Relaxed structures: Li4TeO5

In Li4TeO5, one Li atom in 16 (site 2 of 5) was replaced by Mg or Pb. All runs used one cell of 40 atoms, in which the atoms and the lattice relaxed.

Li4TeO5 (P-1), relaxed in r2SCAN:
{"group": "P-1", "cell": {"a": 5.1, "b": 5.161, "c": 7.749, "alpha": 107.69, "beta": 101.99, "gamma": 101.72}, "sites": [["Li", "1a", 0, 0, 0], ["Li", "1f", 0.5, 0, 0.5], ["Li", "2i", 0.0738, 0.196, 0.6813], ["Li", "2i", 0.2043, 0.3861, 0.3961], ["Li", "2i", 0.2711, 0.6057, 0.1126], ["O", "2i", 0.0755, 0.61, 0.847], ["O", "2i", 0.1636, 0.817, 0.5724], ["O", "2i", 0.2813, 0.0096, 0.2494], ["O", "2i", 0.3677, 0.1689, 0.9562], ["O", "2i", 0.449, 0.4384, 0.6694], ["Te", "2i", 0.391, 0.7893, 0.788]]}

Li4TeO5 (P-1), relaxed in r2SCAN+rVV10:
{"group": "P-1", "cell": {"a": 5.079, "b": 5.126, "c": 7.728, "alpha": 107.9, "beta": 101.89, "gamma": 101.55}, "sites": [["Li", "1a", 0, 0, 0], ["Li", "1f", 0.5, 0, 0.5], ["Li", "2i", 0.0718, 0.1943, 0.6814], ["Li", "2i", 0.2036, 0.3885, 0.3966], ["Li", "2i", 0.2709, 0.6041, 0.1115], ["O", "2i", 0.0749, 0.6095, 0.8471], ["O", "2i", 0.1634, 0.8152, 0.5713], ["O", "2i", 0.2796, 0.0098, 0.2492], ["O", "2i", 0.3674, 0.1709, 0.9564], ["O", "2i", 0.4494, 0.4345, 0.6682], ["Te", "2i", 0.3913, 0.7884, 0.7876]]}

Mg substituting for Li (site 2 of 5) in Li4TeO5 (P-1), 1 in 16, relaxed in r2SCAN:
{"group": "P-1", "cell": {"a": 6.541, "b": 7.881, "c": 7.899, "alpha": 65.48, "beta": 89.99, "gamma": 89.56}, "sites": [["Li", "1a", 0, 0, 0], ["Li", "1e", 0.5, 0.5, 0], ["Li", "1f", 0.5, 0, 0.5], ["Li", "2i", 0.1006, 0.3917, 0.9051], ["Li", "2i", 0.1168, 0.9043, 0.3864], ["Li", "2i", 0.2148, 0.3299, 0.2692], ["Li", "2i", 0.2986, 0.7056, 0.1959], ["Li", "2i", 0.3841, 0.1151, 0.1151], ["Li", "2i", 0.4072, 0.6018, 0.6026], ["Mg", "1g", 0, 0.5, 0.5], ["O", "2i", 0.0161, 0.2531, 0.7362], ["O", "2i", 0.0817, 0.1605, 0.158], ["O", "2i", 0.1037, 0.6541, 0.6571], ["O", "2i", 0.2023, 0.5714, 0.0335], ["O", "2i", 0.2045, 0.0249, 0.5773], ["O", "2i", 0.285, 0.9474, 0.9271], ["O", "2i", 0.2942, 0.4291, 0.4644], ["O", "2i", 0.3938, 0.3292, 0.8492], ["O", "2i", 0.4145, 0.8508, 0.3413], ["O", "2i", 0.4758, 0.7448, 0.7577], ["Te", "2i", 0.1941, 0.7822, 0.801], ["Te", "2i", 0.3077, 0.2073, 0.6998]]}

Mg substituting for Li (site 2 of 5) in Li4TeO5 (P-1), 1 in 16, relaxed in PBEsol:
{"group": "P-1", "cell": {"a": 6.556, "b": 7.893, "c": 7.913, "alpha": 65.36, "beta": 89.96, "gamma": 89.56}, "sites": [["Li", "1a", 0, 0, 0], ["Li", "1e", 0.5, 0.5, 0], ["Li", "1f", 0.5, 0, 0.5], ["Li", "2i", 0.1008, 0.3915, 0.9051], ["Li", "2i", 0.1156, 0.9032, 0.3863], ["Li", "2i", 0.213, 0.3278, 0.2712], ["Li", "2i", 0.2999, 0.704, 0.1968], ["Li", "2i", 0.3854, 0.1146, 0.1148], ["Li", "2i", 0.407, 0.6019, 0.6027], ["Mg", "1g", 0, 0.5, 0.5], ["O", "2i", 0.0158, 0.253, 0.7368], ["O", "2i", 0.0823, 0.1598, 0.158], ["O", "2i", 0.1034, 0.6551, 0.6559], ["O", "2i", 0.2024, 0.5703, 0.0349], ["O", "2i", 0.2048, 0.0275, 0.5762], ["O", "2i", 0.2858, 0.9478, 0.9281], ["O", "2i", 0.2941, 0.4299, 0.4631], ["O", "2i", 0.3941, 0.3298, 0.8496], ["O", "2i", 0.4139, 0.8507, 0.3417], ["O", "2i", 0.4766, 0.7451, 0.7575], ["Te", "2i", 0.1942, 0.7824, 0.8012], ["Te", "2i", 0.3077, 0.2071, 0.6998]]}

Mg substituting for Li (site 2 of 5) in Li4TeO5 (P-1), 1 in 16, relaxed in r2SCAN+rVV10:
{"group": "P-1", "cell": {"a": 6.52, "b": 7.849, "c": 7.856, "alpha": 114.57, "beta": 90.0, "gamma": 90.39}, "sites": [["Li", "1a", 0, 0, 0], ["Li", "1e", 0.5, 0.5, 0], ["Li", "1f", 0.5, 0, 0.5], ["Li", "2i", 0.1007, 0.6079, 0.9051], ["Li", "2i", 0.1166, 0.0963, 0.3865], ["Li", "2i", 0.2159, 0.672, 0.2699], ["Li", "2i", 0.2976, 0.2978, 0.1987], ["Li", "2i", 0.3835, 0.8862, 0.1147], ["Li", "2i", 0.4069, 0.3982, 0.6028], ["Mg", "1g", 0, 0.5, 0.5], ["O", "2i", 0.016, 0.747, 0.7372], ["O", "2i", 0.0819, 0.8403, 0.1575], ["O", "2i", 0.1033, 0.3455, 0.6563], ["O", "2i", 0.2021, 0.4297, 0.0344], ["O", "2i", 0.2043, 0.9736, 0.576], ["O", "2i", 0.2862, 0.0523, 0.9283], ["O", "2i", 0.2946, 0.5693, 0.4628], ["O", "2i", 0.3944, 0.6685, 0.849], ["O", "2i", 0.4135, 0.1499, 0.342], ["O", "2i", 0.4766, 0.2543, 0.757], ["Te", "2i", 0.1943, 0.2176, 0.8011], ["Te", "2i", 0.3083, 0.7919, 0.6996]]}

Mg substituting for Li (site 2 of 5) in Li4TeO5 (P-1), 1 in 16, relaxed in HSE06:
{"group": "P-1", "cell": {"a": 6.542, "b": 7.88, "c": 7.909, "alpha": 65.5, "beta": 90.0, "gamma": 89.53}, "sites": [["Li", "1a", 0, 0, 0], ["Li", "1e", 0.5, 0.5, 0], ["Li", "1f", 0.5, 0, 0.5], ["Li", "2i", 0.1005, 0.3907, 0.9051], ["Li", "2i", 0.1168, 0.9051, 0.3853], ["Li", "2i", 0.2126, 0.3327, 0.2684], ["Li", "2i", 0.3016, 0.71, 0.1919], ["Li", "2i", 0.3844, 0.1172, 0.1162], ["Li", "2i", 0.4077, 0.6016, 0.6026], ["Mg", "1g", 0, 0.5, 0.5], ["O", "2i", 0.0174, 0.2518, 0.7353], ["O", "2i", 0.0809, 0.1617, 0.159], ["O", "2i", 0.1047, 0.6532, 0.6587], ["O", "2i", 0.2027, 0.573, 0.0325], ["O", "2i", 0.205, 0.0237, 0.5797], ["O", "2i", 0.2829, 0.9473, 0.9247], ["O", "2i", 0.294, 0.426, 0.467], ["O", "2i", 0.3926, 0.3256, 0.8496], ["O", "2i", 0.4165, 0.8522, 0.3395], ["O", "2i", 0.4739, 0.7439, 0.7585], ["Te", "2i", 0.1938, 0.7819, 0.8007], ["Te", "2i", 0.3067, 0.2054, 0.7001]]}

Pb substituting for Li (site 2 of 5) in Li4TeO5 (P-1), 1 in 16, relaxed in r2SCAN:
{"group": "P-1", "cell": {"a": 6.551, "b": 8.251, "c": 8.29, "alpha": 113.63, "beta": 90.1, "gamma": 91.44}, "sites": [["Li", "1a", 0, 0, 0], ["Li", "1e", 0.5, 0.5, 0], ["Li", "1f", 0.5, 0, 0.5], ["Li", "2i", 0.0997, 0.1053, 0.371], ["Li", "2i", 0.1181, 0.6425, 0.9434], ["Li", "2i", 0.2162, 0.745, 0.337], ["Li", "2i", 0.306, 0.8315, 0.7532], ["Li", "2i", 0.3838, 0.8972, 0.131], ["Li", "2i", 0.4222, 0.3473, 0.5699], ["O", "2i", 0.0325, 0.2452, 0.2066], ["O", "2i", 0.086, 0.8523, 0.1774], ["O", "2i", 0.1221, 0.3069, 0.629], ["O", "2i", 0.2033, 0.942, 0.5852], ["O", "2i", 0.2208, 0.4034, 0.0111], ["O", "2i", 0.2913, 0.0724, 0.9491], ["O", "2i", 0.3268, 0.5178, 0.3667], ["O", "2i", 0.3966, 0.1637, 0.3087], ["O", "2i", 0.4064, 0.6836, 0.8878], ["O", "2i", 0.4866, 0.2126, 0.7224], ["Pb", "1g", 0, 0.5, 0.5], ["Te", "2i", 0.1994, 0.1775, 0.7656], ["Te", "2i", 0.3183, 0.2929, 0.1743]]}

Pb substituting for Li (site 2 of 5) in Li4TeO5 (P-1), 1 in 16, relaxed in PBEsol:
{"group": "P-1", "cell": {"a": 6.566, "b": 8.248, "c": 8.281, "alpha": 113.66, "beta": 90.1, "gamma": 91.34}, "sites": [["Li", "1a", 0, 0, 0], ["Li", "1e", 0.5, 0.5, 0], ["Li", "1f", 0.5, 0, 0.5], ["Li", "2i", 0.0995, 0.1046, 0.3722], ["Li", "2i", 0.117, 0.6413, 0.9419], ["Li", "2i", 0.2151, 0.7437, 0.336], ["Li", "2i", 0.3067, 0.8303, 0.7504], ["Li", "2i", 0.3847, 0.8968, 0.13], ["Li", "2i", 0.4202, 0.3494, 0.5713], ["O", "2i", 0.031, 0.2452, 0.2079], ["O", "2i", 0.0868, 0.8518, 0.1762], ["O", "2i", 0.1205, 0.3096, 0.63], ["O", "2i", 0.2037, 0.9418, 0.5841], ["O", "2i", 0.2196, 0.4052, 0.0123], ["O", "2i", 0.2914, 0.0715, 0.9488], ["O", "2i", 0.3263, 0.5197, 0.3701], ["O", "2i", 0.3964, 0.1628, 0.3103], ["O", "2i", 0.4059, 0.6827, 0.8862], ["O", "2i", 0.4868, 0.2145, 0.7235], ["Pb", "1g", 0, 0.5, 0.5], ["Te", "2i", 0.1992, 0.1784, 0.7667], ["Te", "2i", 0.3179, 0.2934, 0.1758]]}

Pb substituting for Li (site 2 of 5) in Li4TeO5 (P-1), 1 in 16, relaxed in r2SCAN+rVV10:
{"group": "P-1", "cell": {"a": 6.536, "b": 8.194, "c": 8.246, "alpha": 113.77, "beta": 90.24, "gamma": 91.44}, "sites": [["Li", "1a", 0, 0, 0], ["Li", "1e", 0.5, 0.5, 0], ["Li", "1f", 0.5, 0, 0.5], ["Li", "2i", 0.1016, 0.1034, 0.3735], ["Li", "2i", 0.1174, 0.6394, 0.9405], ["Li", "2i", 0.2171, 0.7423, 0.3342], ["Li", "2i", 0.3034, 0.8289, 0.7493], ["Li", "2i", 0.383, 0.8968, 0.1287], ["Li", "2i", 0.4199, 0.3502, 0.5721], ["O", "2i", 0.0329, 0.2433, 0.2076], ["O", "2i", 0.0863, 0.8519, 0.1753], ["O", "2i", 0.1211, 0.3104, 0.6325], ["O", "2i", 0.2025, 0.9426, 0.5827], ["O", "2i", 0.2203, 0.4058, 0.0152], ["O", "2i", 0.2932, 0.0711, 0.9502], ["O", "2i", 0.3274, 0.519, 0.3712], ["O", "2i", 0.3978, 0.1628, 0.3118], ["O", "2i", 0.4051, 0.6813, 0.8837], ["O", "2i", 0.487, 0.2158, 0.7259], ["Pb", "1g", 0, 0.5, 0.5], ["Te", "2i", 0.1994, 0.1786, 0.7675], ["Te", "2i", 0.3192, 0.2928, 0.1769]]}

Pb substituting for Li (site 2 of 5) in Li4TeO5 (P-1), 1 in 16, relaxed in HSE06:
{"group": "P-1", "cell": {"a": 6.545, "b": 8.282, "c": 8.3, "alpha": 66.36, "beta": 89.96, "gamma": 88.48}, "sites": [["Li", "1a", 0, 0, 0], ["Li", "1e", 0.5, 0.5, 0], ["Li", "1f", 0.5, 0, 0.5], ["Li", "2i", 0.0978, 0.8923, 0.3681], ["Li", "2i", 0.1189, 0.3516, 0.9463], ["Li", "2i", 0.2141, 0.2517, 0.3399], ["Li", "2i", 0.3107, 0.1649, 0.7568], ["Li", "2i", 0.3846, 0.1026, 0.1342], ["Li", "2i", 0.4255, 0.6566, 0.5683], ["O", "2i", 0.0334, 0.7531, 0.2044], ["O", "2i", 0.0847, 0.1477, 0.1798], ["O", "2i", 0.125, 0.6976, 0.6254], ["O", "2i", 0.204, 0.0593, 0.5888], ["O", "2i", 0.2229, 0.6009, 0.0059], ["O", "2i", 0.2888, 0.9254, 0.9469], ["O", "2i", 0.3256, 0.4833, 0.3612], ["O", "2i", 0.395, 0.8349, 0.3045], ["O", "2i", 0.4077, 0.3138, 0.8916], ["O", "2i", 0.4858, 0.7917, 0.719], ["Pb", "1g", 0, 0.5, 0.5], ["Te", "2i", 0.1998, 0.8237, 0.7639], ["Te", "2i", 0.3176, 0.707, 0.1709]]}
